Relaxed structures: TaNb3N4

In TaNb3N4, every N atom was replaced by C or P. Each began in the structure of TaNb3N4, and the atoms and the lattice relaxed within its symmetry.

TaNb3N4 (Pmmm), unstable to distortion according to a learned potential, relaxed in rSCAN (VASP):
{"group": "Pmmm", "cell": {"a": 3.115, "b": 4.404, "c": 6.227}, "sites": [["N", "1f", 0.5, 0.5, 0], ["N", "1h", 0.5, 0.5, 0.5], ["N", "2q", 0, 0, 0.2442], ["Nb", "1d", 0.5, 0, 0.5], ["Nb", "2r", 0, 0.5, 0.2561], ["Ta", "1b", 0.5, 0, 0]]}

TaNb3N4 (Pmmm), unstable to distortion according to a learned potential, relaxed in PBE (CP2K):
{"group": "Pmmm", "cell": {"a": 3.12, "b": 4.416, "c": 6.246}, "sites": [["N", "1f", 0.5, 0.5, 0], ["N", "1h", 0.5, 0.5, 0.5], ["N", "2q", 0, 0, 0.2425], ["Nb", "1d", 0.5, 0, 0.5], ["Nb", "2r", 0, 0.5, 0.2547], ["Ta", "1b", 0.5, 0, 0]]}

TaNb3C4 (Pmmm), relaxed in PBE (CP2K):
{"group": "Pmmm", "cell": {"a": 3.164, "b": 4.473, "c": 6.328}, "sites": [["C", "1f", 0.5, 0.5, 0], ["C", "1h", 0.5, 0.5, 0.5], ["C", "2q", 0, 0, 0.2458], ["Nb", "1d", 0.5, 0, 0.5], ["Nb", "2r", 0, 0.5, 0.2524], ["Ta", "1b", 0.5, 0, 0]]}

TaNb3P4 (Pmmm), unstable to distortion according to a learned potential, relaxed in rSCAN (VASP):
{"group": "Pmmm", "cell": {"a": 3.554, "b": 5.065, "c": 7.174}, "sites": [["Nb", "1d", 0.5, 0, 0.5], ["Nb", "2r", 0, 0.5, 0.2591], ["P", "1f", 0.5, 0.5, 0], ["P", "1h", 0.5, 0.5, 0.5], ["P", "2q", 0, 0, 0.2475], ["Ta", "1b", 0.5, 0, 0]]}

TaNb3P4 (Pmmm), unstable to distortion according to a learned potential, relaxed in PBE (CP2K):
{"group": "Pmmm", "cell": {"a": 3.568, "b": 5.079, "c": 7.196}, "sites": [["Nb", "1d", 0.5, 0, 0.5], ["Nb", "2r", 0, 0.5, 0.2593], ["P", "1f", 0.5, 0.5, 0], ["P", "1h", 0.5, 0.5, 0.5], ["P", "2q", 0, 0, 0.2474], ["Ta", "1b", 0.5, 0, 0]]}

TaNb3C4 (Pmmm), held on the lattice of TaNb3N4, relaxed in PBEsol (VASP):
{"group": "Pmmm", "cell": {"a": 3.096, "b": 4.38, "c": 6.193}, "sites": [["C", "1f", 0.5, 0.5, 0], ["C", "1h", 0.5, 0.5, 0.5], ["C", "2q", 0, 0, 0.2481], ["Nb", "1d", 0.5, 0, 0.5], ["Nb", "2r", 0, 0.5, 0.2518], ["Ta", "1b", 0.5, 0, 0]]}

TaNb3C4 (Pmmm), held on the lattice of TaNb3N4, relaxed in PBE (CP2K):
{"group": "Pmmm", "cell": {"a": 3.12, "b": 4.416, "c": 6.246}, "sites": [["C", "1f", 0.5, 0.5, 0], ["C", "1h", 0.5, 0.5, 0.5], ["C", "2q", 0, 0, 0.2462], ["Nb", "1d", 0.5, 0, 0.5], ["Nb", "2r", 0, 0.5, 0.252], ["Ta", "1b", 0.5, 0, 0]]}
